Cu3PS4 (Pm)

This crystal was derived from Cu3PS4 (Pmn21) by rearranging the P and Cu atoms into a pattern of space group Pm.

How was it computed?
The geometry is from r2SCAN (VASP, 500 eV cutoff) under symmetry constraints. Values from PBEsol (Quantum ESPRESSO) and the machine-learned potential PET-OMAD-S follow a separate relaxation.

Computing times, on virtual CPUs of a shared Intel Xeon server
Method | k-points | One run
r2SCAN (VASP) | 7×10×7 | not given
r2SCAN (GPAW) | 7×10×7 | 6.8 min on 8 CPUs
PBEsol (Quantum ESPRESSO) | 7×10×7 | not given
MS2 (VASP) | 7×10×7 | not given
PET-OMAD-S | n/a | under 1 s on 1 CPU
One run is the wall time to compute the 8-atom cell from scratch, at fixed geometry with those k-points, plus any analysis of its bands, orbitals and charges, which differs between methods.

The formation energy's elemental references include orthorhombic P and the S8 molecule. The density of states is a broadened average over interpolated bands, and can be 20% or more from the value at the Fermi level itself.

Where are the atoms?
Monoclinic, Pm (No. 6), with a = 5.913 Å, b = 3.945 Å, c = 5.983 Å, β = 91.4°
P 1a (0.609, 0, 0.325)
Cu 1a (0.108, 0, 0.663), 1b (0.115, 1/2, 0.164), 1b (0.583, 1/2, 0.821)
S 1b (0.720, 1/2, 0.191), 1b (0.208, 1/2, 0.806), 1a (0.254, 0, 0.311), 1a (0.718, 0, 0.658)

What does the calculation predict?
Property | r2SCAN | PBEsol | PET-OMAD-S
Formation energy (eV/atom) | −0.260 | −0.225 | −0.224
Volume per atom (Å³) | 17.44 | 16.95 | 17.04
Bulk modulus (GPa) | n/a | n/a | 81
Density of states at E_F (states/eV per atom) | 0.39 | 0.38 | n/a

It has no band gap in r2SCAN, and the states at the Fermi level are mainly Cu d and S p.

What has been measured?
A sample of this composition has been made, with a cell that fits Pmn21 (Yang et al., 2021).

What is known of its stability?
At 0 K, PET-OMAD-S finds it unstable, with imaginary vibration in a supercell of 64 atoms (down to 95i cm⁻¹).